Relaxed structures: Sn4S5Se3

In Sn4S5Se3, a fraction x of the Se atoms was replaced by Te. Every composition used one cell of 12 atoms with 3 of these sites, and the atoms and the lattice relaxed.

Sn4S5TeSe2 (Cm), relaxed in r2SCAN:
{"group": "Cm", "cell": {"a": 13.057, "b": 7.614, "c": 7.578, "beta": 124.18}, "sites": [["S", "2a", 0.3651, 0.5, 0.6027], ["S", "2a", 0.3808, 0, 0.6239], ["S", "2a", 0.3832, 0, 0.1521], ["S", "4b", 0.1171, 0.2629, 0.6207], ["Se", "4b", 0.1253, 0.2484, 0.1294], ["Sn", "2a", 0.1206, 0.5, 0.8679], ["Sn", "2a", 0.1233, 0.5, 0.3805], ["Sn", "4b", 0.3775, 0.2454, 0.3817], ["Te", "2a", 0.3873, 0.5, 0.1095]]}

Sn4S5Te2Se (Cm), relaxed in PBEsol:
{"group": "Cm", "cell": {"a": 13.301, "b": 7.344, "c": 7.838, "beta": 125.79}, "sites": [["S", "2a", 0.1153, 0.5, 0.8455], ["S", "2a", 0.1155, 0.5, 0.3795], ["S", "2a", 0.1272, 0, 0.3947], ["S", "4b", 0.3773, 0.2467, 0.3765], ["Se", "2a", 0.1181, 0, 0.8644], ["Sn", "2a", 0.3742, 0, 0.1408], ["Sn", "2a", 0.3744, 0, 0.6077], ["Sn", "4b", 0.1198, 0.2545, 0.6168], ["Te", "4b", 0.3906, 0.287, 0.8903]]}

Sn4S5Te3 (R3m), relaxed in r2SCAN:
{"group": "R3m", "cell": {"a": 7.744, "c": 19.338}, "sites": [["S", "3a", 0, 0, 0.1349], ["S", "3a", 0, 0, 0.6116], ["S", "9b", 0.0231, 0.5116, 0.1264], ["Sn", "3a", 0, 0, 0.3803], ["Sn", "9b", 0.1715, 0.343, 0.2045], ["Te", "9b", 0.0255, 0.5127, 0.6269]]}

Sn4S5Te3 (R3m), relaxed in PBEsol:
{"group": "R3m", "cell": {"a": 7.597, "c": 19.25}, "sites": [["S", "3a", 0, 0, 0.3866], ["S", "3a", 0, 0, 0.8679], ["S", "9b", 0.1739, 0.3479, 0.2075], ["Sn", "3a", 0, 0, 0.6186], ["Sn", "9b", 0.0095, 0.5047, 0.1295], ["Te", "9b", 0.1857, 0.3715, 0.7053]]}
